Li2TaNbO6 (P1)

This crystal was derived from LiTaO3 (P-1) by replacing 50% of the Ta by Nb in an ordered pattern.

r2SCAN: meta-GGA DFT (our DFT code), gave the structure
HSE06: hybrid DFT (our DFT code), at the r2SCAN geometry
PBEsol: plane-wave DFT (our DFT code), relaxed for itself

Computing times, on virtual CPUs of a shared AMD EPYC server
Method | k-points | One run
r2SCAN (our DFT code) | 6×5×6 | 1.7 min on 1 CPU
PBEsol (our DFT code) | 6×5×6 | 63 s on 1 CPU
r2SCAN+D3(BJ) (our DFT code) | 6×5×6 | 51 s on 1 CPU
HSE06 (our DFT code) | 3×3×3 | 41 s on 1 CPU
DD-r2SCANH (VASP) | 3×3×3 | not given
HSE06+BSE (VASP) | 6×6×6 | not given
One run is the wall time to compute the 10-atom cell from scratch, at fixed geometry with those k-points, plus any analysis of its bands, orbitals and charges, which differs between methods. One run of DD-r2SCANH (VASP) leaves out the run for its permittivity. The time of a method with +BSE in its name includes its semilocal bands and screening, but not the run whose gap it borrows.

Band gap (eV): r2SCAN gives 4.27, HSE06 gives 5.38, PBEsol gives 3.83
Formation energy (eV/atom): r2SCAN gives −2.816, PBEsol gives −2.653
Volume per atom (Å³): r2SCAN gives 12.28, PBEsol gives 12.25
Mean static permittivity: r2SCAN gives 14.3, PBEsol gives 14.6
Bulk modulus (GPa): PBEsol gives 75

In r2SCAN the valence edge is mainly O p; the conduction edge is mainly Nb d. mBEEF in the program VASP has no result, as its relaxation didn't settle in 14 steps. Excitons were added by the Bethe-Salpeter equation (HSE06+BSE, in VASP), on PBEsol bands moved rigidly to the gap of HSE06. In tests, such excitons' binding energies lay up to 35% above those of published calculations. The ions are held still. In a polar crystal their screening weakens the real binding, at times severalfold if it is well under 1 eV. The equation's k-mesh and limited bands can put its refractive index 5% off, or 10% near the absorption edge. HSE06's gap is often 1 to 3 eV too narrow in a wide-gap crystal, and about 1 eV in a thin film, which puts the excitons too low by as much, and an index up to 15% too high. In HSE06+BSE, the lowest direct exciton's binding energy is 1.24 eV, the lowest bright exciton's energy is 4.19 eV and the mean refractive index at 589 nm is 2.12. The binding energy counts from the smallest direct gap, and that exciton is bright.

A sample of this composition has been made, with a cell that fits R3c (Buryy et al., 2021).

At 0 K, r2SCAN finds no imaginary vibration at the zone centre.

data_Li2TaNbO6
_symmetry_space_group_name_H-M 'P1'
_symmetry_Int_Tables_number 1
_cell_length_a 5.078
_cell_length_b 5.165
_cell_length_c 5.315
_cell_angle_alpha 76.83
_cell_angle_beta 65.34
_cell_angle_gamma 79.79
loop_
_atom_site_label
_atom_site_fract_x
_atom_site_fract_y
_atom_site_fract_z
Li1 0.2059 0.456 0.1605
Li2 0.7928 0.5471 0.8378
O1 0.0255 0.7716 0.9477
O2 0.9733 0.2295 0.054
O3 0.3327 0.1943 0.4527
O4 0.6698 0.8028 0.5463
O5 0.4565 0.7571 0.1067
O6 0.5433 0.2413 0.8937
Nb1 0.3274 0.0246 0.8127
Ta1 0.6729 0.9756 0.1877